Relaxed structures: CsKIn2Pb2

One point defect at a time was put into CsKIn2Pb2: K vacancy; Cs-on-K antisite; Cs interstitial. The perfect cell has 24 atoms. Its lattice was held, and the atoms relaxed.

CsKIn2Pb2 (P4mm), relaxed in r2SCAN:
{"group": "P4mm", "cell": {"a": 4.979, "c": 9.308}, "sites": [["Cs", "1a", 0, 0, 0.9993], ["In", "2c", 0, 0.5, 0.352], ["K", "1b", 0.5, 0.5, 0.656], ["Pb", "1a", 0, 0, 0.5562], ["Pb", "1b", 0.5, 0.5, 0.153]]}

CsKIn2Pb2 (P4mm), relaxed in r2SCAN+rVV10:
{"group": "P4mm", "cell": {"a": 4.943, "c": 9.087}, "sites": [["Cs", "1a", 0, 0, 0.9976], ["In", "2c", 0, 0.5, 0.3507], ["K", "1b", 0.5, 0.5, 0.6642], ["Pb", "1a", 0, 0, 0.5586], ["Pb", "1b", 0.5, 0.5, 0.1467]]}

A neutral K vacancy in CsKIn2Pb2 (P4mm), 24-atom cell, relaxed in r2SCAN:
{"group": "I4mm", "cell": {"a": 9.959, "c": 18.617}, "sites": [["Cs", "8c", 0.2445, 0.2445, 0.2531], ["In", "8d", 0, 0.2457, 0.5742], ["In", "8d", 0, 0.2492, 0.0724], ["K", "2a", 0, 0, 0.9219], ["K", "4b", 0, 0.5, 0.4222], ["Pb", "2a", 0, 0, 0.172], ["Pb", "2a", 0, 0, 0.6778], ["Pb", "4b", 0, 0.5, 0.173], ["Pb", "8c", 0.2447, 0.2447, 0.4707]]}

A neutral K vacancy in CsKIn2Pb2 (P4mm), 24-atom cell, relaxed in PBEsol:
{"group": "I4mm", "cell": {"a": 9.852, "c": 18.239}, "sites": [["Cs", "8c", 0.244, 0.244, 0.2522], ["In", "8d", 0, 0.2457, 0.5757], ["In", "8d", 0, 0.2502, 0.0721], ["K", "2a", 0, 0, 0.9197], ["K", "4b", 0, 0.5, 0.4192], ["Pb", "2a", 0, 0, 0.173], ["Pb", "2a", 0, 0, 0.6816], ["Pb", "4b", 0, 0.5, 0.1757], ["Pb", "8c", 0.2433, 0.2433, 0.4699]]}

A neutral K vacancy in CsKIn2Pb2 (P4mm), 24-atom cell, relaxed in r2SCAN+rVV10:
{"group": "I4mm", "cell": {"a": 9.886, "c": 18.174}, "sites": [["Cs", "8c", 0.2439, 0.2439, 0.2537], ["In", "8d", 0, 0.2457, 0.5754], ["In", "8d", 0, 0.2498, 0.0723], ["K", "2a", 0, 0, 0.9182], ["K", "4b", 0, 0.5, 0.4174], ["Pb", "2a", 0, 0, 0.1738], ["Pb", "2a", 0, 0, 0.6816], ["Pb", "4b", 0, 0.5, 0.1761], ["Pb", "8c", 0.2437, 0.2437, 0.4694]]}

A neutral Cs-on-K antisite in CsKIn2Pb2 (P4mm), 24-atom cell, relaxed in r2SCAN:
{"group": "I4mm", "cell": {"a": 9.959, "c": 18.617}, "sites": [["Cs", "2a", 0, 0, 0.4025], ["Cs", "8c", 0.2475, 0.2475, 0.7503], ["In", "8d", 0, 0.247, 0.0764], ["In", "8d", 0, 0.25, 0.5733], ["K", "2a", 0, 0, 0.9213], ["K", "4b", 0, 0.5, 0.4244], ["Pb", "2a", 0, 0, 0.1773], ["Pb", "2a", 0, 0, 0.6723], ["Pb", "4b", 0, 0.5, 0.1736], ["Pb", "8c", 0.2465, 0.2465, 0.9734]]}

A neutral Cs-on-K antisite in CsKIn2Pb2 (P4mm), 24-atom cell, relaxed in PBEsol:
{"group": "I4mm", "cell": {"a": 9.852, "c": 18.239}, "sites": [["Cs", "2a", 0, 0, 0.4037], ["Cs", "8c", 0.2479, 0.2479, 0.7496], ["In", "8d", 0, 0.2472, 0.0769], ["In", "8d", 0, 0.2504, 0.5739], ["K", "2a", 0, 0, 0.9182], ["K", "4b", 0, 0.5, 0.4212], ["Pb", "2a", 0, 0, 0.1799], ["Pb", "2a", 0, 0, 0.6751], ["Pb", "4b", 0, 0.5, 0.1765], ["Pb", "8c", 0.2467, 0.2467, 0.9722]]}

A neutral Cs-on-K antisite in CsKIn2Pb2 (P4mm), 24-atom cell, relaxed in r2SCAN+rVV10:
{"group": "I4mm", "cell": {"a": 9.886, "c": 18.174}, "sites": [["Cs", "2a", 0, 0, 0.4012], ["Cs", "8c", 0.2481, 0.2481, 0.7514], ["In", "8d", 0, 0.2474, 0.0767], ["In", "8d", 0, 0.2504, 0.5739], ["K", "2a", 0, 0, 0.9173], ["K", "4b", 0, 0.5, 0.42], ["Pb", "2a", 0, 0, 0.1793], ["Pb", "2a", 0, 0, 0.6754], ["Pb", "4b", 0, 0.5, 0.1767], ["Pb", "8c", 0.2467, 0.2467, 0.9721]]}

A neutral Cs interstitial in CsKIn2Pb2 (P4mm), 24-atom cell, relaxed in r2SCAN:
25
Lattice="0 9.9588 0 -9.9588 0 0 4.9794 4.9794 9.3085" pbc="T T T"
Cs -9.822 0.229 0.163
Cs -4.918 0.229 0.163
K -2.39 4.844 1.641
Cs -2.39 7.954 3.096
K -7.37 2.672 3.258
K -7.37 7.709 3.335
K -2.39 2.458 3.76
Pb -4.968 5.16 4.199
Pb 0.188 5.16 4.199
Pb -4.992 10.201 4.361
Pb 0.212 10.201 4.361
In -2.39 5.222 5.957
In -4.919 7.633 6.116
In 0.139 7.633 6.116
In -2.39 10.111 6.147
In 2.589 5.155 6.194
In -4.983 12.711 6.182
In 0.203 12.711 6.182
In 2.589 10.196 6.282
Pb -2.39 12.785 7.841
Pb -2.39 7.552 7.881
Pb 2.589 7.653 8.028
Pb 2.589 12.654 8.138
Cs -4.559 10.192 9.142
Cs -0.221 10.192 9.142

A neutral Cs interstitial in CsKIn2Pb2 (P4mm), 24-atom cell, relaxed in PBEsol:
25
Lattice="0 9.8518 0 -9.8518 0 0 4.9259 4.9259 9.1196" pbc="T T T"
Cs -9.722 0.224 0.157
Cs -4.858 0.224 0.157
K -2.364 4.849 1.6
K -7.29 2.64 3.128
Cs -2.364 7.87 3.079
K -7.29 7.628 3.194
K -2.364 2.412 3.625
Pb -4.926 5.104 4.087
Pb 0.197 5.104 4.087
Pb -4.946 10.09 4.26
Pb 0.218 10.09 4.26
In -2.364 5.155 5.831
In -4.878 7.544 6.001
In 0.149 7.544 6.001
In -2.364 10.015 6.031
In 2.561 5.099 6.081
In -4.929 12.578 6.065
In 0.2 12.578 6.065
In 2.561 10.084 6.18
Pb -2.364 12.653 7.736
Pb -2.364 7.463 7.76
Pb 2.561 7.563 7.926
Pb 2.561 12.524 8.03
Cs -4.517 10.074 8.932
Cs -0.212 10.074 8.932

A neutral Cs interstitial in CsKIn2Pb2 (P4mm), 24-atom cell, relaxed in r2SCAN+rVV10:
25
Lattice="0 9.8859 0 -9.8859 0 0 4.9429 4.9429 9.0872" pbc="T T T"
Cs -9.75 0.221 0.187
Cs -4.881 0.221 0.187
K -2.373 4.862 1.601
Cs -2.373 7.909 3
K -7.316 2.643 3.103
K -7.316 7.661 3.171
K -2.373 2.425 3.581
Pb -4.948 5.124 4.066
Pb 0.203 5.124 4.066
Pb -4.963 10.126 4.238
Pb 0.218 10.126 4.238
In -2.373 5.175 5.804
In -4.893 7.573 5.98
In 0.148 7.573 5.98
In -2.373 10.047 6.005
In -4.947 12.62 6.038
In 0.202 12.62 6.038
In 2.57 5.116 6.059
In 2.57 10.115 6.157
Pb -2.373 7.49 7.73
Pb -2.373 12.694 7.698
Pb 2.57 7.586 7.901
Pb 2.57 12.562 7.993
Cs -4.52 10.109 8.963
Cs -0.225 10.109 8.963
